Relaxed structures: Cu3Al3SeS5

In Cu3Al3SeS5, every Al atom was replaced by Sc, Y or In. Each began in the structure of Cu3Al3SeS5, and the atoms and the lattice relaxed within its symmetry.

Cu3Al3SeS5 (P31m), relaxed in PBEsol (our DFT code):
{"group": "P31m", "cell": {"a": 6.492, "c": 6.159}, "sites": [["Al", "1a", 0, 0, 0.5338], ["Al", "2b", "1/3", "2/3", 0.5466], ["Cu", "3c", 0, 0.3505, 0.0148], ["S", "2b", "1/3", "2/3", 0.8994], ["S", "3c", 0, 0.3375, 0.3839], ["Se", "1a", 0, 0, 0.9055]]}

Cu3Al3SeS5 (P31m), relaxed in SOGGA (VASP):
{"group": "P31m", "cell": {"a": 6.469, "c": 6.146}, "sites": [["Al", "1a", 0, 0, 0.5337], ["Al", "2b", "1/3", "2/3", 0.5469], ["Cu", "3c", 0, 0.3505, 0.0147], ["S", "2b", "1/3", "2/3", 0.8999], ["S", "3c", 0, 0.3376, 0.3834], ["Se", "1a", 0, 0, 0.9062]]}

Cu3Al3SeS5 (P31m), relaxed in B3LYP+SOC (our DFT code):
{"group": "P31m", "cell": {"a": 6.649, "c": 6.332}, "sites": [["Al", "1a", 0, 0, 0.5386], ["Al", "2b", "1/3", "2/3", 0.5474], ["Cu", "3c", 0, 0.3499, 0.0101], ["S", "2b", "1/3", "2/3", 0.8886], ["S", "3c", 0, 0.3368, 0.3959], ["Se", "1a", 0, 0, 0.8987]]}

Cu3Sc3SeS5 (P31m), unstable to distortion according to a learned potential, relaxed in PBEsol (our DFT code):
{"group": "P31m", "cell": {"a": 6.892, "c": 6.011}, "sites": [["Cu", "3c", 0, 0.3511, 0.9817], ["S", "2b", "1/3", "2/3", 0.9434], ["S", "3c", 0, 0.3425, 0.3851], ["Sc", "1a", 0, 0, 0.5082], ["Sc", "2b", "1/3", "2/3", 0.5547], ["Se", "1a", 0, 0, 0.9228]]}

Cu3Sc3SeS5 (P31m), unstable to distortion according to a learned potential, relaxed in SOGGA (VASP) (doubtful: it relaxed to a cell whose proportions differ from the given one's by over 8%):
{"group": "P31m", "cell": {"a": 7.1, "c": 5.411}, "sites": [["Cu", "3c", 0, 0.3474, 0.8685], ["S", "2b", "1/3", "2/3", 0.9853], ["S", "3c", 0, 0.3345, 0.4436], ["Sc", "1a", 0, 0, 0.5382], ["Sc", "2b", "1/3", "2/3", 0.5406], ["Se", "1a", 0, 0, 0.001]]}

Cu3Sc3SeS5 (P31m), unstable to distortion according to a learned potential, relaxed in r2SCAN (our DFT code):
{"group": "P31m", "cell": {"a": 6.958, "c": 6.122}, "sites": [["Cu", "3c", 0, 0.3517, 0.988], ["S", "2b", "1/3", "2/3", 0.9348], ["S", "3c", 0, 0.3415, 0.3878], ["Sc", "1a", 0, 0, 0.5101], ["Sc", "2b", "1/3", "2/3", 0.5516], ["Se", "1a", 0, 0, 0.9172]]}

Cu3Y3SeS5 (P31m), unstable to distortion according to a learned potential, relaxed in PBEsol (our DFT code):
{"group": "P31m", "cell": {"a": 7.232, "c": 5.971}, "sites": [["Cu", "3c", 0, 0.3567, 0.9748], ["S", "2b", "1/3", "2/3", 0.97], ["S", "3c", 0, 0.3444, 0.3774], ["Se", "1a", 0, 0, 0.9406], ["Y", "1a", 0, 0, 0.4888], ["Y", "2b", "1/3", "2/3", 0.5508]]}

Cu3Y3SeS5 (P31m), unstable to distortion according to a learned potential, relaxed in SOGGA (VASP):
{"group": "P31m", "cell": {"a": 7.197, "c": 5.938}, "sites": [["Cu", "3c", 0, 0.3553, 0.9702], ["S", "2b", "1/3", "2/3", 0.9729], ["S", "3c", 0, 0.3441, 0.3761], ["Se", "1a", 0, 0, 0.9459], ["Y", "1a", 0, 0, 0.4934], ["Y", "2b", "1/3", "2/3", 0.5518]]}

Cu3In3SeS5 (P31m), relaxed in SOGGA (VASP):
{"group": "P31m", "cell": {"a": 6.743, "c": 6.421}, "sites": [["Cu", "3c", 0, 0.3499, 0.0043], ["In", "1a", 0, 0, 0.5388], ["In", "2b", "1/3", "2/3", 0.5515], ["S", "2b", "1/3", "2/3", 0.9261], ["S", "3c", 0, 0.3377, 0.3636], ["Se", "1a", 0, 0, 0.93]]}

Cu3In3SeS5 (P31m), relaxed in r2SCAN (our DFT code):
{"group": "P31m", "cell": {"a": 6.83, "c": 6.491}, "sites": [["Cu", "3c", 0, 0.3503, 0.0056], ["In", "1a", 0, 0, 0.538], ["In", "2b", "1/3", "2/3", 0.5503], ["S", "2b", "1/3", "2/3", 0.9219], ["S", "3c", 0, 0.3376, 0.3678], ["Se", "1a", 0, 0, 0.9251]]}

Cu3In3SeS5 (P31m), relaxed in HSE06 (our DFT code):
{"group": "P31m", "cell": {"a": 6.879, "c": 6.496}, "sites": [["Cu", "3c", 0, 0.3495, 0.9989], ["In", "1a", 0, 0, 0.5413], ["In", "2b", "1/3", "2/3", 0.5508], ["S", "2b", "1/3", "2/3", 0.9181], ["S", "3c", 0, 0.337, 0.3756], ["Se", "1a", 0, 0, 0.9249]]}

Cu3Sc3SeS5 (P31m), held on the lattice of Cu3Al3SeS5, relaxed in PBEsol (our DFT code):
{"group": "P31m", "cell": {"a": 6.493, "c": 6.159}, "sites": [["Cu", "3c", 0, 0.3383, 0.0022], ["S", "2b", "1/3", "2/3", 0.9549], ["S", "3c", 0, 0.3615, 0.3748], ["Sc", "1a", 0, 0, 0.4597], ["Sc", "2b", "1/3", "2/3", 0.5803], ["Se", "1a", 0, 0, 0.8665]]}

Cu3Sc3SeS5 (P31m), held on the lattice of Cu3Al3SeS5, relaxed in SOGGA (VASP):
{"group": "P31m", "cell": {"a": 6.47, "c": 6.146}, "sites": [["Cu", "3c", 0, 0.3347, 0.0033], ["S", "2b", "1/3", "2/3", 0.9609], ["S", "3c", 0, 0.3656, 0.375], ["Sc", "1a", 0, 0, 0.4439], ["Sc", "2b", "1/3", "2/3", 0.5854], ["Se", "1a", 0, 0, 0.8559]]}

Cu3Sc3SeS5 (P31m), held on the lattice of Cu3Al3SeS5, relaxed in r2SCAN (our DFT code):
{"group": "P31m", "cell": {"a": 6.523, "c": 6.198}, "sites": [["Cu", "3c", 0, 0.3415, 0.002], ["S", "2b", "1/3", "2/3", 0.9465], ["S", "3c", 0, 0.3564, 0.3749], ["Sc", "1a", 0, 0, 0.4776], ["Sc", "2b", "1/3", "2/3", 0.5744], ["Se", "1a", 0, 0, 0.8778]]}

Cu3Sc3SeS5 (P31m), held on the lattice of Cu3Al3SeS5, relaxed in HSE06 (our DFT code):
{"group": "P31m", "cell": {"a": 6.56, "c": 6.233}, "sites": [["Cu", "3c", 0, 0.3404, 0.0001], ["S", "2b", "1/3", "2/3", 0.943], ["S", "3c", 0, 0.3554, 0.3787], ["Sc", "1a", 0, 0, 0.4805], ["Sc", "2b", "1/3", "2/3", 0.5747], ["Se", "1a", 0, 0, 0.875]]}
